Relaxed structures: Bi2Ge3O9

In Bi2Ge3O9, one Ge atom in 6 was replaced by Nb or Ta. All runs used one cell of 28 atoms, in which the atoms and the lattice relaxed.

Nb substituting for Ge in Bi2Ge3O9 (P63/m), 1 in 6, relaxed in r2SCAN+D3(BJ):
28
Lattice="7.1395 0.0038 0 -3.5664 6.041 0 0 0 9.9555" pbc="T T T"
Bi 0.067 4.003 0.232
O 2.85 0.527 0.932
O 5.272 2.164 1.019
O 2.53 3.401 1.024
Nb 1.874 0.495 2.489
Ge 5.71 1.34 2.489
O 0.338 1.608 2.489
Ge 2.907 4.278 2.489
O -2.555 4.852 2.489
O 1.755 5.65 2.489
O 2.85 0.527 4.046
O 5.272 2.164 3.959
O 2.53 3.401 3.953
Bi 0.067 4.003 4.746
Bi 3.648 2.114 5.338
O 0.995 2.553 6.012
O -1.735 3.913 6.005
O 0.866 5.545 6.015
O 1.705 0.376 7.467
O 6.02 1.186 7.467
Ge 0.551 1.722 7.467
O 3.146 4.407 7.467
Ge -2.231 4.709 7.467
Ge 1.815 5.568 7.467
O 0.995 2.553 8.921
O -1.735 3.913 8.928
O 0.866 5.545 8.918
Bi 3.648 2.114 9.596

Nb substituting for Ge in Bi2Ge3O9 (P63/m), 1 in 6, relaxed in rVV10:
28
Lattice="7.1848 -0.007 0 -3.5983 6.1287 0 0 0 10.1892" pbc="T T T"
Bi 0.071 4.045 0.238
O 2.876 0.513 1.007
O 5.357 2.219 1.03
O 2.519 3.442 1.034
Nb 1.859 0.462 2.547
Ge 5.74 1.372 2.547
O 0.382 1.651 2.547
Ge 2.907 4.3 2.547
O -2.54 4.877 2.547
O 1.762 5.727 2.547
O 2.876 0.513 4.088
O 5.357 2.219 4.064
O 2.519 3.442 4.061
Bi 0.071 4.045 4.856
Bi 3.682 2.125 5.484
O -1.791 3.943 6.145
O 1.039 2.581 6.154
O 0.824 5.669 6.153
O 1.741 0.379 7.642
O 6.018 1.238 7.642
Ge 0.555 1.751 7.642
O 3.115 4.442 7.642
Ge -2.269 4.77 7.642
Ge 1.785 5.66 7.642
O 1.039 2.581 9.129
O -1.791 3.943 9.139
O 0.824 5.669 9.131
Bi 3.682 2.125 9.8

Ta substituting for Ge in Bi2Ge3O9 (P63/m), 1 in 6, relaxed in r2SCAN+D3(BJ):
28
Lattice="7.1184 -0.0089 0 -3.5666 6.096 0 0 0 9.9431" pbc="T T T"
Bi 0.068 4.02 0.227
O 2.837 0.554 0.963
O 5.282 2.167 1.004
O 2.535 3.437 1.006
Ta 1.828 0.476 2.486
Ge 5.688 1.354 2.486
O 0.357 1.633 2.486
Ge 2.885 4.294 2.486
O -2.539 4.885 2.486
O 1.791 5.711 2.486
O 2.837 0.554 4.008
O 5.282 2.167 3.968
O 2.535 3.437 3.966
Bi 0.068 4.02 4.745
Bi 3.646 2.128 5.353
O 0.984 2.558 6.003
O -1.752 3.946 5.996
O 0.834 5.583 6.003
O 1.686 0.368 7.457
O 5.982 1.181 7.457
Ge 0.539 1.722 7.457
O 3.107 4.446 7.457
Ge -2.248 4.753 7.457
Ge 1.781 5.614 7.457
O 0.984 2.558 8.912
O -1.752 3.946 8.918
O 0.834 5.583 8.912
Bi 3.646 2.128 9.561

Ta substituting for Ge in Bi2Ge3O9 (P63/m), 1 in 6, relaxed in rVV10:
28
Lattice="7.185 -0.0134 0 -3.6038 6.1356 0 0 0 10.1966" pbc="T T T"
Bi 0.068 4.049 0.233
O 2.87 0.508 1.007
O 5.36 2.215 1.029
O 2.518 3.436 1.037
Ta 1.842 0.461 2.549
Ge 5.731 1.373 2.549
O 0.38 1.657 2.549
Ge 2.893 4.295 2.549
O -2.55 4.884 2.549
O 1.761 5.733 2.549
O 2.87 0.508 4.091
O 5.36 2.215 4.07
O 2.518 3.436 4.062
Bi 0.068 4.049 4.865
Bi 3.681 2.115 5.493
O 1.043 2.582 6.159
O -1.794 3.947 6.15
O 0.822 5.676 6.158
O 1.745 0.377 7.647
O 6.023 1.237 7.647
Ge 0.561 1.752 7.647
O 3.11 4.446 7.647
Ge -2.273 4.774 7.647
Ge 1.783 5.667 7.647
O 1.043 2.582 9.136
O -1.794 3.947 9.145
O 0.822 5.676 9.137
Bi 3.681 2.115 9.802
